Relaxed structures: Sn2Si3Ge5

One point defect at a time was put into Sn2Si3Ge5: Sn-on-Ge antisite (site 3 of 3); Sn vacancy. The perfect cell has 30 atoms. Its lattice was held, and the atoms relaxed.

Sn2Si3Ge5 (Cm), relaxed in PBEsol (VASP):
{"group": "Cm", "cell": {"a": 7.057, "b": 20.315, "c": 4.065, "beta": 125.17}, "sites": [["Ge", "2a", 0.2679, 0, 0.2678], ["Ge", "4b", 0.2202, 0.4003, 0.2201], ["Ge", "4b", 0.2709, 0.209, 0.2708], ["Si", "2a", 0.4965, 0, 0.9963], ["Si", "4b", 0.0021, 0.2996, 0.0022], ["Sn", "4b", 0.4997, 0.3957, 0.9998]]}

A neutral Sn-on-Ge antisite (site 3 of 3) in Sn2Si3Ge5 (Cm), 30-atom cell, relaxed in PBEsol (VASP):
30
Lattice="0 -5.769 4.0651 0 -5.769 -8.1302 10.1572 -2.8845 2.0325" pbc="T T T"
Sn 8.042 -8.652 -6.096
Sn 2.116 -11.536 -4.064
Sn 0 -7.293 -4.064
Ge 4.286 -7.343 -4.067
Ge 8.114 -7.04 -4.063
Si 6.09 -5.776 -4.076
Sn 2.246 -5.703 -4.049
Ge 5.871 -10.227 -2.035
Ge 2.043 -9.924 -2.031
Si 4.067 -8.66 -2.044
Sn 7.911 -8.588 -2.017
Ge 5.894 -4.461 -2.037
Ge 2.04 -4.13 -2.011
Si 0 -2.861 -2.035
Si 0 -8.699 -1.923
Ge 0 -7.309 0.028
Ge 4.263 -7.346 -0.005
Ge 8.117 -7.014 0.022
Sn 2.139 -5.791 -0.016
Si 6.076 -5.766 0.014
Ge 0 -1.547 -0.028
Si 0 -2.937 1.926
Si 4.081 -8.651 2.046
Sn 8.019 -8.676 2.016
Ge 5.903 -4.432 2.037
Ge 2.041 -4.184 2.008
Si 4.065 -2.888 2.03
Ge 8.116 -7.068 4.041
Ge 4.255 -7.316 4.069
Si 6.092 -5.772 4.063

A neutral Sn vacancy in Sn2Si3Ge5 (Cm), 30-atom cell, relaxed in PBEsol (VASP):
29
Lattice="0 -5.769 4.0651 0 -5.769 -8.1302 10.1572 -2.8845 2.0325" pbc="T T T"
Sn 8.071 -8.688 -6.071
Si 0.061 -8.623 -6.051
Ge 0.561 -7.266 -4.02
Ge 3.796 -7.318 -4.032
Ge 8.069 -7.032 -4.017
Si 5.876 -5.848 -4.046
Sn 2.113 -11.462 -3.842
Ge 2.008 -4.223 -2.555
Ge 5.873 -4.368 -2.076
Si 0.059 -2.822 -2.109
Ge 5.953 -10.21 -2.013
Sn 8.293 -8.78 -2.014
Si 0.041 -8.671 -2.004
Si 3.999 -8.724 -1.983
Ge 1.996 -10.082 -1.416
Sn 2.113 -5.728 -0.276
Ge 8.155 -6.961 -0.078
Ge 4.254 -7.279 -0.049
Si 6.081 -5.722 -0.046
Ge 0.07 -1.57 0.018
Ge 10.131 -10.129 1.977
Si 3.984 -8.623 1.96
Sn 8.025 -8.578 1.991
Ge 2.018 -4.253 1.989
Ge 5.914 -4.436 2.055
Si 4.016 -2.915 2.051
Ge 4.176 -7.344 4.082
Ge 8.153 -7.01 4.106
Si 6.067 -5.811 4.079
